Relaxed structures: Ti3VAl2C2

In Ti3VAl2C2, one Ti atom in 12 (site 3 of 3) was replaced by Mn, Hf or Ta. All runs used one cell of 32 atoms, in which the atoms and the lattice relaxed.

Ti3VAl2C2 (P3m1), relaxed in r2SCAN+rVV10:
{"group": "P3m1", "cell": {"a": 3.001, "c": 13.554}, "sites": [["Al", "1a", 0, 0, 0.2513], ["Al", "1c", "2/3", "1/3", 0.7438], ["C", "1b", "1/3", "2/3", 0.507], ["C", "1b", "1/3", "2/3", 0.9977], ["Ti", "1a", 0, 0, 0.9114], ["Ti", "1c", "2/3", "1/3", 0.0831], ["Ti", "1c", "2/3", "1/3", 0.4194], ["V", "1a", 0, 0, 0.5863]]}

Mn substituting for Ti (site 3 of 3) in Ti3VAl2C2 (P3m1), 1 in 12, spin-polarized, relaxed in r2SCAN:
{"group": "P3m1", "cell": {"a": 6.004, "c": 13.515}, "sites": [["Al", "1a", 0, 0, 0.7429], ["Al", "1c", "2/3", "1/3", 0.2516], ["Al", "3d", 0.1652, 0.3304, 0.2533], ["Al", "3d", 0.5001, 0.0002, 0.7428], ["C", "1b", "1/3", "2/3", 0.5062], ["C", "1b", "1/3", "2/3", 0.9985], ["C", "3d", 0.3339, 0.167, 0.9981], ["C", "3d", 0.3348, 0.1674, 0.5063], ["Mn", "1a", 0, 0, 0.4193], ["Ti", "1a", 0, 0, 0.083], ["Ti", "1c", "2/3", "1/3", 0.9114], ["Ti", "3d", 0.0009, 0.5005, 0.4192], ["Ti", "3d", 0.1668, 0.3336, 0.912], ["Ti", "3d", 0.5001, 0.0003, 0.0843], ["V", "1c", "2/3", "1/3", 0.5862], ["V", "3d", 0.1656, 0.3312, 0.5843]]}

Mn substituting for Ti (site 3 of 3) in Ti3VAl2C2 (P3m1), 1 in 12, spin-polarized, relaxed in PBEsol:
{"group": "P3m1", "cell": {"a": 5.952, "c": 13.412}, "sites": [["Al", "1a", 0, 0, 0.7428], ["Al", "1c", "2/3", "1/3", 0.251], ["Al", "3d", 0.1626, 0.3253, 0.2554], ["Al", "3d", 0.5004, 0.0009, 0.7425], ["C", "1b", "1/3", "2/3", 0.5054], ["C", "1b", "1/3", "2/3", 0.9992], ["C", "3d", 0.3284, 0.1642, 0.5035], ["C", "3d", 0.334, 0.167, 0.9985], ["Mn", "1a", 0, 0, 0.4246], ["Ti", "1a", 0, 0, 0.0834], ["Ti", "1c", "2/3", "1/3", 0.9121], ["Ti", "3d", 0.002, 0.501, 0.418], ["Ti", "3d", 0.1668, 0.3336, 0.9123], ["Ti", "3d", 0.5002, 0.0004, 0.0854], ["V", "1c", "2/3", "1/3", 0.5825], ["V", "3d", 0.1656, 0.3312, 0.584]]}

Mn substituting for Ti (site 3 of 3) in Ti3VAl2C2 (P3m1), 1 in 12, spin-polarized, relaxed in r2SCAN+rVV10:
{"group": "P3m1", "cell": {"a": 5.991, "c": 13.493}, "sites": [["Al", "1a", 0, 0, 0.743], ["Al", "1c", "2/3", "1/3", 0.2516], ["Al", "3d", 0.1651, 0.3301, 0.2534], ["Al", "3d", 0.5002, 0.0003, 0.7428], ["C", "1b", "1/3", "2/3", 0.5062], ["C", "1b", "1/3", "2/3", 0.9985], ["C", "3d", 0.3339, 0.167, 0.9982], ["C", "3d", 0.3343, 0.1672, 0.5061], ["Mn", "1a", 0, 0, 0.4192], ["Ti", "1a", 0, 0, 0.0833], ["Ti", "1c", "2/3", "1/3", 0.9112], ["Ti", "3d", 0.001, 0.5005, 0.4189], ["Ti", "3d", 0.1668, 0.3336, 0.9118], ["Ti", "3d", 0.5001, 0.0002, 0.0846], ["V", "1c", "2/3", "1/3", 0.5862], ["V", "3d", 0.1656, 0.3313, 0.5846]]}

Hf substituting for Ti (site 3 of 3) in Ti3VAl2C2 (P3m1), 1 in 12, relaxed in r2SCAN:
{"group": "P3m1", "cell": {"a": 6.039, "c": 13.637}, "sites": [["Al", "1a", 0, 0, 0.7443], ["Al", "1c", "2/3", "1/3", 0.2519], ["Al", "3d", 0.0005, 0.5003, 0.7446], ["Al", "3d", 0.1717, 0.3434, 0.2478], ["C", "1b", "1/3", "2/3", 0.5083], ["C", "1b", "1/3", "2/3", 0.9966], ["C", "3d", 0.333, 0.1665, 0.9971], ["C", "3d", 0.3379, 0.169, 0.5101], ["Hf", "1a", 0, 0, 0.4136], ["Ti", "1a", 0, 0, 0.0823], ["Ti", "1c", "2/3", "1/3", 0.9113], ["Ti", "3d", 0.0002, 0.5001, 0.4212], ["Ti", "3d", 0.1665, 0.333, 0.9114], ["Ti", "3d", 0.5, 0, 0.0812], ["V", "1c", "2/3", "1/3", 0.5884], ["V", "3d", 0.1673, 0.3347, 0.5877]]}

Hf substituting for Ti (site 3 of 3) in Ti3VAl2C2 (P3m1), 1 in 12, relaxed in PBEsol:
{"group": "P3m1", "cell": {"a": 6.006, "c": 13.567}, "sites": [["Al", "1a", 0, 0, 0.7445], ["Al", "1c", "2/3", "1/3", 0.2518], ["Al", "3d", 0.0006, 0.5003, 0.7449], ["Al", "3d", 0.1714, 0.3429, 0.2476], ["C", "1b", "1/3", "2/3", 0.5081], ["C", "1b", "1/3", "2/3", 0.9965], ["C", "3d", 0.333, 0.1665, 0.997], ["C", "3d", 0.3379, 0.169, 0.51], ["Hf", "1a", 0, 0, 0.4137], ["Ti", "1a", 0, 0, 0.0819], ["Ti", "1c", "2/3", "1/3", 0.9115], ["Ti", "3d", 0.1665, 0.3331, 0.9116], ["Ti", "3d", 0.5, 0.0001, 0.4216], ["Ti", "3d", 0.5, 0.0001, 0.0809], ["V", "1c", "2/3", "1/3", 0.5884], ["V", "3d", 0.1673, 0.3347, 0.5875]]}

Hf substituting for Ti (site 3 of 3) in Ti3VAl2C2 (P3m1), 1 in 12, relaxed in r2SCAN+rVV10:
{"group": "P3m1", "cell": {"a": 6.026, "c": 13.616}, "sites": [["Al", "1a", 0, 0, 0.7443], ["Al", "1c", "2/3", "1/3", 0.2519], ["Al", "3d", 0.0005, 0.5002, 0.7447], ["Al", "3d", 0.1716, 0.3433, 0.2478], ["C", "1b", "1/3", "2/3", 0.5083], ["C", "1b", "1/3", "2/3", 0.9966], ["C", "3d", 0.333, 0.1665, 0.9971], ["C", "3d", 0.3379, 0.169, 0.5101], ["Hf", "1a", 0, 0, 0.4134], ["Ti", "1a", 0, 0, 0.0825], ["Ti", "1c", "2/3", "1/3", 0.9111], ["Ti", "3d", 0.0002, 0.5001, 0.421], ["Ti", "3d", 0.1665, 0.333, 0.9112], ["Ti", "3d", 0.5, 0, 0.0813], ["V", "1c", "2/3", "1/3", 0.5886], ["V", "3d", 0.1673, 0.3346, 0.5879]]}

Ta substituting for Ti (site 3 of 3) in Ti3VAl2C2 (P3m1), 1 in 12, relaxed in r2SCAN:
{"group": "P3m1", "cell": {"a": 6.015, "c": 13.602}, "sites": [["Al", "1a", 0, 0, 0.744], ["Al", "1c", "2/3", "1/3", 0.2508], ["Al", "3d", 0.0003, 0.5001, 0.7442], ["Al", "3d", 0.1675, 0.3351, 0.2506], ["C", "1b", "1/3", "2/3", 0.5066], ["C", "1b", "1/3", "2/3", 0.9978], ["C", "3d", 0.3332, 0.1666, 0.9977], ["C", "3d", 0.3346, 0.1673, 0.508], ["Ta", "1a", 0, 0, 0.4173], ["Ti", "1a", 0, 0, 0.0829], ["Ti", "1c", "2/3", "1/3", 0.912], ["Ti", "3d", 0.0008, 0.5004, 0.4185], ["Ti", "3d", 0.1666, 0.3333, 0.9119], ["Ti", "3d", 0.5, 0, 0.0829], ["V", "1c", "2/3", "1/3", 0.5859], ["V", "3d", 0.1676, 0.3351, 0.5871]]}

Ta substituting for Ti (site 3 of 3) in Ti3VAl2C2 (P3m1), 1 in 12, relaxed in PBEsol:
{"group": "P3m1", "cell": {"a": 5.986, "c": 13.523}, "sites": [["Al", "1a", 0, 0, 0.7442], ["Al", "1c", "2/3", "1/3", 0.2508], ["Al", "3d", 0.0003, 0.5001, 0.7444], ["Al", "3d", 0.1676, 0.3352, 0.2504], ["C", "1b", "1/3", "2/3", 0.5065], ["C", "1b", "1/3", "2/3", 0.9978], ["C", "3d", 0.3332, 0.1666, 0.9976], ["C", "3d", 0.3351, 0.1675, 0.508], ["Ta", "1a", 0, 0, 0.4175], ["Ti", "1a", 0, 0, 0.0826], ["Ti", "1c", "2/3", "1/3", 0.9121], ["Ti", "3d", 0.0007, 0.5003, 0.4191], ["Ti", "3d", 0.1666, 0.3333, 0.912], ["Ti", "3d", 0.5, 0.0001, 0.0826], ["V", "1c", "2/3", "1/3", 0.5859], ["V", "3d", 0.1675, 0.335, 0.5868]]}

Ta substituting for Ti (site 3 of 3) in Ti3VAl2C2 (P3m1), 1 in 12, relaxed in r2SCAN+rVV10:
{"group": "P3m1", "cell": {"a": 6.003, "c": 13.579}, "sites": [["Al", "1a", 0, 0, 0.7441], ["Al", "1c", "2/3", "1/3", 0.2508], ["Al", "3d", 0.0003, 0.5002, 0.7443], ["Al", "3d", 0.1676, 0.3352, 0.2506], ["C", "1b", "1/3", "2/3", 0.5066], ["C", "1b", "1/3", "2/3", 0.9978], ["C", "3d", 0.3332, 0.1666, 0.9977], ["C", "3d", 0.3347, 0.1673, 0.5081], ["Ta", "1a", 0, 0, 0.4171], ["Ti", "1a", 0, 0, 0.0831], ["Ti", "1c", "2/3", "1/3", 0.9118], ["Ti", "3d", 0.0007, 0.5003, 0.4183], ["Ti", "3d", 0.1666, 0.3333, 0.9117], ["Ti", "3d", 0.5, 0, 0.083], ["V", "1c", "2/3", "1/3", 0.5861], ["V", "3d", 0.1675, 0.3351, 0.5872]]}
